Relaxed structures: Sn5S3Se7

The amount of P in Sn5S3Se7 was varied, by putting it in place of one Se atom (site 6 of 7) in cells of 45 and 15 atoms. In each cell the atoms and the lattice relaxed.

Sn5S3Se7 (P3m1), relaxed in LDA (SIESTA):
{"group": "P3m1", "cell": {"a": 3.796, "c": 28.736}, "sites": [["S", "1b", "1/3", "2/3", 0.2601], ["S", "1b", "1/3", "2/3", 0.456], ["S", "1c", "2/3", "1/3", 0.5379], ["Se", "1b", "1/3", "2/3", 0.0583], ["Se", "1b", "1/3", "2/3", 0.6438], ["Se", "1b", "1/3", "2/3", 0.8517], ["Se", "1c", "2/3", "1/3", 0.1541], ["Se", "1c", "2/3", "1/3", 0.3502], ["Se", "1c", "2/3", "1/3", 0.7398], ["Se", "1c", "2/3", "1/3", 0.9464], ["Sn", "1a", 0, 0, 0.0023], ["Sn", "1a", 0, 0, 0.2097], ["Sn", "1a", 0, 0, 0.4057], ["Sn", "1a", 0, 0, 0.5882], ["Sn", "1a", 0, 0, 0.7957]]}

P substituting for Se (site 6 of 7) in Sn5S3Se7 (P3m1), 4.76% P, relaxed in rev-vdW-DF2 (VASP):
{"group": "P31m", "cell": {"a": 6.628, "c": 29.353}, "sites": [["P", "1a", 0, 0, 0.9461], ["S", "1a", 0, 0, 0.5451], ["S", "2b", "1/3", "2/3", 0.5451], ["S", "3c", 0, 0.6667, 0.4528], ["S", "3c", 0, 0.667, 0.2522], ["Se", "1a", 0, 0, 0.1479], ["Se", "1a", 0, 0, 0.349], ["Se", "1a", 0, 0, 0.7483], ["Se", "2b", "1/3", "2/3", 0.148], ["Se", "2b", "1/3", "2/3", 0.349], ["Se", "2b", "1/3", "2/3", 0.7489], ["Se", "2b", "1/3", "2/3", 0.9424], ["Se", "3c", 0, 0.6589, 0.052], ["Se", "3c", 0, 0.6665, 0.649], ["Se", "3c", 0, 0.6703, 0.8591], ["Sn", "3c", 0, 0.3266, 0.9963], ["Sn", "3c", 0, 0.3324, 0.8037], ["Sn", "3c", 0, 0.3331, 0.2027], ["Sn", "3c", 0, 0.3333, 0.4035], ["Sn", "3c", 0, 0.3335, 0.5943]]}

P substituting for Se (site 6 of 7) in Sn5S3Se7 (P3m1), 4.76% P, relaxed in LDA (SIESTA):
{"group": "P31m", "cell": {"a": 6.606, "c": 28.004}, "sites": [["P", "1a", 0, 0, 0.9445], ["S", "1a", 0, 0, 0.5389], ["S", "2b", "1/3", "2/3", 0.5389], ["S", "3c", 0, 0.6667, 0.4565], ["S", "3c", 0, 0.667, 0.2573], ["Se", "1a", 0, 0, 0.1485], ["Se", "1a", 0, 0, 0.3484], ["Se", "1a", 0, 0, 0.7445], ["Se", "2b", "1/3", "2/3", 0.1487], ["Se", "2b", "1/3", "2/3", 0.3484], ["Se", "2b", "1/3", "2/3", 0.7451], ["Se", "2b", "1/3", "2/3", 0.9416], ["Se", "3c", 0, 0.6585, 0.0552], ["Se", "3c", 0, 0.6664, 0.6472], ["Se", "3c", 0, 0.6713, 0.8599], ["Sn", "3c", 0, 0.3245, 0.9973], ["Sn", "3c", 0, 0.3325, 0.8022], ["Sn", "3c", 0, 0.333, 0.2056], ["Sn", "3c", 0, 0.3333, 0.4051], ["Sn", "3c", 0, 0.3335, 0.5902]]}

P substituting for Se (site 6 of 7) in Sn5S3Se7 (P3m1), 14.3% P, relaxed in rev-vdW-DF2 (VASP):
15
Lattice="-1.9631 3.3439 0.0394 -1.9148 -3.316 -0.0001 -0.2873 0.1666 28.5981" pbc="T T T"
Se -2.203 -0.943 1.331
Se -2.127 1.223 4.163
Sn -0.161 0.088 5.738
S -2.07 -1.02 7.189
Se -2.059 1.184 9.993
Sn -3.978 0.081 11.594
S -2.014 -1.052 13.003
S -2.007 1.154 15.666
Sn -3.923 0.049 17.11
Se -1.962 -1.083 18.69
Se -2.017 1.162 21.488
Sn -3.999 0.096 23.07
Se -2.017 -1.049 25.162
P -2.552 1.47 26.726
Sn -0.464 0.265 28.337

P substituting for Se (site 6 of 7) in Sn5S3Se7 (P3m1), 14.3% P, relaxed in LDA (SIESTA):
15
Lattice="-1.9462 3.336 0.0322 -1.9161 -3.3186 0.0002 -0.2504 0.1426 27.0887" pbc="T T T"
Se -2.173 -0.961 1.381
Se -2.083 1.199 3.939
Sn -0.127 0.069 5.511
S -2.035 -1.042 6.953
Se -2.031 1.166 9.452
Sn -3.949 0.061 11.038
S -2.002 -1.063 12.444
S -2 1.148 14.651
Sn -3.915 0.041 16.086
Se -1.964 -1.085 17.659
Se -2.002 1.15 20.225
Sn -3.978 0.079 21.798
Se -1.995 -1.066 23.763
P -2.467 1.419 25.34
Sn -0.41 0.231 26.879
